Crystal record: La3Al3Ga (Imm2)

La3Al3Ga was built from La3Ga4 (Immm) by replacing 75% of the Ga by Al in an ordered pattern.

How was it computed?
r2SCAN: meta-GGA DFT, gave the structure
PBEsol: plane-wave DFT, relaxed for itself
PET-MAD-S 1.6: machine-learned potential, relaxed for itself

Computing times, on virtual CPUs of a shared AMD EPYC server
Method | k-points | One run
r2SCAN | 9×9×9 | 3.3 min on 1 CPU
PBEsol | 9×9×9 | 2 min on 1 CPU
PET-MAD-S 1.6 | n/a | under 1 s on 1 CPU
One run is the wall time to compute the 7-atom cell from scratch, at fixed geometry with those k-points, plus any analysis of its bands, orbitals and charges, which differs between methods.

The density of states is a broadened average over interpolated bands, and can be 20% or more from the value at the Fermi level itself.

Where are the atoms?
The crystal is orthorhombic (Imm2). Its primitive cell in extended XYZ format, in Å:
7
Lattice="-4.3579 0 0 0 4.5702 0 2.179 -2.2851 -9.7412" pbc="T T T"
Al -2.179 2.285 -1.239
Al 0 2.285 -2.668
Al -2.179 0 -7.089
Ga 0 0 -8.471
La -2.179 2.285 -9.714
La 0 2.285 -6.185
La -2.179 0 -3.599

What does the calculation predict?
Property | Method and value
Formation energy (eV/atom) | r2SCAN gives −0.532, PBEsol gives −0.431, PET-MAD-S 1.6 gives −0.544
Volume per atom (Å³) | r2SCAN gives 27.72, PBEsol gives 26.40, PET-MAD-S 1.6 gives 26.79
Bulk modulus (GPa) | r2SCAN gives 51, PBEsol gives 51, PET-MAD-S 1.6 gives 48
Density of states within 0.4 eV of E_F (states/eV per atom) | r2SCAN gives 0.82, PBEsol gives 1.01
Shear modulus (GPa) | r2SCAN gives 30, PBEsol gives 20, PET-MAD-S 1.6 gives 22
Debye temperature from elasticity (K) | r2SCAN gives 271, PBEsol gives 222, PET-MAD-S 1.6 gives 232

It has no band gap in r2SCAN, and the states at the Fermi level are mainly La d.

What is known of its stability?
At 0 K, PBEsol finds no imaginary vibration at the zone centre.